Sr4Cu4SOSe2F4 (I4mm)

Sr4Cu4SOSe2F4 was built from Sr2Cu2SSeF2 (P4mm) by replacing 50% of the S by O in an ordered pattern.

How was it computed?
The geometry is from HSE06 (VASP, 520 eV cutoff) under symmetry constraints. Values from r2SCAN (VASP) follow a separate relaxation.

Computing times, on virtual CPUs of a shared Intel Xeon server
Method | k-points | One run
HSE06 (VASP) | 3×3×3 | 25 min on 16 CPUs
r2SCAN (VASP) | 5×5×5 | 4.3 min on 8 CPUs
SCAN+rVV10 (VASP) | 5×5×5 | 11 min on 4 CPUs
r2SCAN+D4 (VASP) | 5×5×5 | 7.9 min on 4 CPUs
DSH (VASP) | 3×3×3 | 11 min on 16 CPUs
One run is the wall time to compute the 16-atom cell from scratch, at fixed geometry with those k-points, plus any analysis of its bands, orbitals and charges, which differs between methods. One run of DSH (VASP) leaves out the run for its permittivity. Semilocal runs correct the energies, forces and stresses of HSE06 (VASP) for a coarse k-mesh, and a single run's time leaves them out.

A machine-learned potential finds that this structure, once disturbed, distorts and gains at least 48 meV per atom. The formation energy's elemental references include the S8 molecule. The HSE06 k-mesh is coarse, which can put its gap about 0.05 eV off.

Where are the atoms?
The crystal is tetragonal (I4mm). Its primitive cell in POSCAR format:
Sr4Cu4SOSe2F4
1.0
-3.9634 3.9634 0
-3.9634 -3.9634 0
3.9634 0 8.6804
F O S Cu Se Sr
4 1 1 4 2 4
Direct
0.8292 0.8331 0.1623
0.3331 0.3292 0.1623
0.3331 0.8331 0.1623
0.8292 0.3292 0.1623
0.4115 0.9115 0.823
0.9174 0.4174 0.8348
0.1083 0.0819 0.6902
0.5819 0.6083 0.6902
0.5819 0.0819 0.6902
0.1083 0.6083 0.6902
0.2551 0.2551 0.5102
0.7551 0.7551 0.5102
0.9977 0.9977 0.9953
0.4977 0.4977 0.9953
0.1647 0.6647 0.3293
0.668 0.168 0.3361

What is known of its stability?
At 0 K, the machine-learned potential SevenNet-l3i5 finds it unstable, with imaginary vibration at the zone centre (down to 100i cm⁻¹).

What does the calculation predict?
Band gap (eV): HSE06 gives 1.98, r2SCAN gives 1.11
Formation energy (eV/atom): HSE06 gives −2.186, r2SCAN gives −2.252
Volume per atom (Å³): HSE06 gives 17.04, r2SCAN gives 16.82
Harmonic-mean electron mass (m_e): HSE06 gives 0.355, r2SCAN gives 0.364

In HSE06 the gap is direct in this ordered cell; the valence edge is mainly Cu d and Se p. The hybrid DSH in the program VASP disagrees on the band gap, giving 2.71 eV.